Trigonal MgCoZn4O6 from first principles

MgCoZn4O6 was built from MgCdZn4O6 (P3; itself made from ZnO by substitution) by replacing Cd by Co.

The geometry is from PBEsol (VASP, 520 eV cutoff) under symmetry constraints. Single-point runs followed with r2SCAN (VASP). Values from the machine-learned potential SevenNet-l3i5 follow a separate relaxation.

Computing times, on virtual CPUs of a shared Intel Xeon server
Method | k-points | One run
PBEsol (VASP) | 6×6×6 | not given
r2SCAN (VASP) | 6×6×6 | not given
HSE06 (VASP) | 6×6×6 | not given
SevenNet-l3i5 | n/a | 1.1 s on 1 CPU
PBEsol+DMFT (w2dynamics) | 6×8×8 | 11 min on 8 CPUs
One run is the wall time to compute the 12-atom cell from scratch, at fixed geometry with those k-points, plus any analysis of its bands, orbitals and charges, which differs between methods. HSE06 (VASP) takes its exact exchange from every second k-point along each axis. DMFT's k-points and times are for primitive cells, which can have fewer atoms, and one run covers its bands and all the iterations of its loop.

The density of states is a broadened average over interpolated bands, and can be 20% or more from the value at the Fermi level itself. The spins were started parallel, and another order may lie lower.

data_MgCoZn4O6
_symmetry_space_group_name_H-M 'P3'
_symmetry_Int_Tables_number 143
_cell_length_a 5.606
_cell_length_b 5.606
_cell_length_c 5.207
_cell_angle_alpha 90
_cell_angle_beta 90
_cell_angle_gamma 120
loop_
_atom_site_label
_atom_site_fract_x
_atom_site_fract_y
_atom_site_fract_z
O1 0.3349 0.3325 0.8816
O2 0 0 0.3806
O3 0.3333 0.6667 0.3799
O4 0.6667 0.3333 0.3753
Mg1 0 0 0.0013
Zn1 0.6662 0.0008 0.5012
Zn2 0.3333 0.6667 0.9986
Co1 0.6667 0.3333 0.9979

At 0 K, SevenNet-l3i5 finds no imaginary vibration in a supercell of 24 atoms.

Band gap (eV): PBEsol gives 0.00, r2SCAN gives 0.23
Formation energy (eV/atom): PBEsol gives −1.531
Spin moment per atom (μB): PBEsol gives 0.25, r2SCAN gives 0.25
Volume per atom (Å³): PBEsol gives 11.81, SevenNet-l3i5 gives 12.39
Bulk modulus (GPa): SevenNet-l3i5 gives 118
Density of states within 0.4 eV of E_F (states/eV per atom): PBEsol gives 0.23

It has no band gap in PBEsol, and the states at the Fermi level are mainly Co d. Dynamical mean-field theory (PBEsol+DMFT in w2dynamics; U = 8.1 eV and J = 0.88 eV on Co d; a static U of 8 eV on O p) describes the paramagnet at 600 K. Such results depend on U and J, and a gap is typically 0.6 eV off. The paramagnet is an insulator, whose gap is set by a wide band with few states. It has a gap of about 2.3 eV and unscreened d moments of up to 2.9 μB.